Relaxed structures: Ti2BC

Films of Ti2BC with (100) faces were cut to different thicknesses. Each has the bulk's composition, and bare surfaces. Indices refer to the conventional cell of the ordered crystal (P21/m). The in-plane lattice was held at the bulk's, and all atoms relaxed.

The (100) surface of Ti2BC (P21/m), 4.4 Å film, relaxed in PBEsol:
8
Lattice="3.0499 0 0 0 6.1719 0 0 0 15.9548" pbc="T T F"
Ti 2.287 0.88 6.469
C 0.762 2.263 6.661
Ti 2.287 3.655 7.224
B 0.762 5.586 7.575
B 2.287 5.844 8.38
Ti 0.762 1.604 8.731
C 2.287 2.996 9.293
Ti 0.762 4.379 9.486

The (100) surface of Ti2BC (P21/m), 8.7 Å film, relaxed in PBEsol:
16
Lattice="3.0499 0 0 0 6.1719 0 0 0 20.3297" pbc="T T F"
Ti 2.287 0.839 6.492
C 0.762 2.219 6.688
Ti 2.287 3.602 7.204
B 0.762 5.566 7.554
B 2.287 5.852 8.401
Ti 0.762 1.564 8.924
C 2.287 3.018 9.205
Ti 0.762 4.38 9.484
Ti 2.287 6.137 10.846
C 0.762 1.327 11.125
Ti 2.287 2.781 11.405
B 0.762 4.665 11.929
B 2.287 4.95 12.776
Ti 0.762 0.743 13.126
C 2.287 2.126 13.642
Ti 0.762 3.506 13.837

The (100) surface of Ti2BC (P21/m), 13.1 Å film, relaxed in PBEsol:
24
Lattice="3.0499 0 0 0 6.1719 0 0 0 24.7046" pbc="T T F"
Ti 2.287 0.848 6.493
C 0.762 2.231 6.683
Ti 2.287 3.613 7.202
B 0.762 5.58 7.554
B 2.287 5.855 8.409
Ti 0.762 1.569 8.9
C 2.287 3.018 9.213
Ti 0.762 4.383 9.476
Ti 2.287 6.137 10.872
C 0.762 1.317 11.132
Ti 2.287 2.742 11.392
B 0.762 4.662 11.909
B 2.287 4.942 12.796
Ti 0.762 0.69 13.312
C 2.287 2.115 13.573
Ti 0.762 3.467 13.832
Ti 2.287 5.22 15.228
C 0.762 0.413 15.492
Ti 2.287 1.862 15.805
B 0.762 3.749 16.295
B 2.287 4.023 17.15
Ti 0.762 5.99 17.503
C 2.287 1.201 18.021
Ti 0.762 2.583 18.211
